Relaxed structures: C

The amount of B in a sheet of pure C was varied, by putting it in place of one C atom in cells of 54, 32 and 18 atoms. In each cell the atoms and the in-plane lattice relaxed.

B substituting for C in a sheet of C, 1.85% B, relaxed in PBE (Quantum ESPRESSO):
54
Lattice="0 -12.8493 0 11.1278 6.4247 0 0 0 13" pbc="T T F"
C 1.259 -10.692 6.5
C 0 -9.99 6.5
C 2.486 -9.978 6.5
C 0 -8.571 6.5
C 2.481 -8.556 6.5
C 4.95 -8.563 6.5
C 1.239 -7.852 6.5
C 6.181 -7.85 6.5
C 3.715 -7.848 6.5
C 1.237 -6.43 6.5
C 3.709 -6.425 6.5
C 6.17 -6.423 6.5
C 8.63 -6.413 6.5
C 0 -5.717 6.5
C 2.474 -5.718 6.5
C 4.939 -5.708 6.5
C 7.398 -5.707 6.5
C 9.838 -5.68 6.5
C 0 -4.296 6.5
C 2.477 -4.295 6.5
C 4.941 -4.281 6.5
C 7.407 -4.277 6.5
C 9.869 -4.267 6.5
C 1.244 -3.589 6.5
C 3.708 -3.571 6.5
C 6.177 -3.566 6.5
C 8.641 -3.553 6.5
C 1.239 -2.169 6.5
C 3.705 -2.139 6.5
C 6.178 -2.139 6.5
C 8.647 -2.132 6.5
C 0 -1.489 6.5
C 2.476 -1.43 6.5
C 4.947 -1.426 6.5
C 7.413 -1.423 6.5
C 9.889 -1.428 6.5
B 0 0 6.5
C 2.498 0.011 6.5
C 4.958 0.002 6.5
C 7.419 0 6.5
C 9.891 -0.005 6.5
C 1.289 0.744 6.5
C 3.73 0.717 6.5
C 6.189 0.716 6.5
C 8.654 0.707 6.5
C 3.72 2.148 6.5
C 6.187 2.144 6.5
C 8.651 2.13 6.5
C 9.884 2.836 6.5
C 4.951 2.859 6.5
C 7.42 2.854 6.5
C 7.423 4.286 6.5
C 9.889 4.256 6.5
C 8.652 4.995 6.5

B substituting for C in a sheet of C, 5.56% B, spin-polarized, relaxed in PBE (Quantum ESPRESSO):
18
Lattice="3.7333 -6.4662 0 3.7333 6.4662 0 0 0 13" pbc="T T F"
C 3.733 -3.593 6.5
C 3.733 -2.155 6.5
C 2.488 -1.436 6.5
C 4.979 -1.436 6.5
B 0 0 6.5
C 2.501 0.01 6.5
C 4.965 0.01 6.5
C 1.295 0.747 6.5
C 3.733 0.72 6.5
C 6.172 0.747 6.5
C 1.259 2.161 6.5
C 3.733 2.155 6.5
C 6.207 2.161 6.5
C 2.49 2.873 6.5
C 4.977 2.873 6.5
C 2.491 4.295 6.5
C 4.975 4.295 6.5
C 3.733 4.971 6.5
